Computed properties of MgCdZnO3 (P63mc)

MgCdZnO3 was built from MgCdZnTe3 (P63mc; itself made from CdTe by substitution) by replacing Te by O.

How was it computed?
The geometry is from r2SCAN (our DFT code, 500 eV cutoff) under symmetry constraints. Single-point runs followed with the hybrid HSE06 (our DFT code).

Computing times, on virtual CPUs of a shared AMD EPYC server
Method | k-points | One run
r2SCAN (our DFT code) | 9×9×2 | 41 s on 1 CPU
r2SCAN+rVV10 (our DFT code) | 9×9×2 | 30 s on 1 CPU
r2SCAN-L (VASP) | 9×9×2 | not given
N12-SX (VASP) | 5×5×1 | not given
HSE06 (our DFT code) | 5×5×1 | 49 s on 1 CPU
One run is the wall time to compute the 12-atom cell from scratch, at fixed geometry with those k-points, plus any analysis of its bands, orbitals and charges, which differs between methods.

For the thermal conductivity, force constants were fitted to randomly displaced supercells, with k-meshes of their own, for the phonons' Boltzmann equation with three-phonon, four-phonon and isotope scattering. The crystal is perfect, ordered and at its 0 K volume, and conduction and scattering by electrons are left out. With r2SCAN or PBEsol, half of about 90 measured crystals came within a fifth and nine in ten within a factor of 2, not counting the softest and most anharmonic, for which no value is given. A random alloy can conduct several times less than an ordered one, and tens of times less if its masses differ widely. A learned potential lacks long-range dipole forces, and is typically 10 to 25% from DFT.

Where are the atoms?
The crystal is hexagonal (P63mc). Its primitive cell in POSCAR format:
MgCdZnO3
1.0
3.3336 0 0
-1.6668 2.887 0
0 0 16.468
Mg Zn Cd O
2 2 2 6
Direct
0.6667 0.3333 0.1716
0.3333 0.6667 0.6716
0.3333 0.6667 0.3272
0.6667 0.3333 0.8272
0.3333 0.6667 0.0029
0.6667 0.3333 0.5029
0.3333 0.6667 0.1371
0.6667 0.3333 0.2908
0.3333 0.6667 0.4454
0.6667 0.3333 0.6371
0.3333 0.6667 0.7908
0.6667 0.3333 0.9454

What does the calculation predict?
Property | r2SCAN | HSE06
Band gap (eV) | 1.04 | 2.10
Formation energy (eV/atom) | −1.844 | n/a
Volume per atom (Å³) | 13.21 | n/a
Mean lattice thermal conductivity at 300 K (W/(m K)) | 15.17 | n/a

In r2SCAN the gap is direct; the valence edge is mainly O p.

What is known of its stability?
At 0 K, r2SCAN finds no imaginary vibration at the zone centre.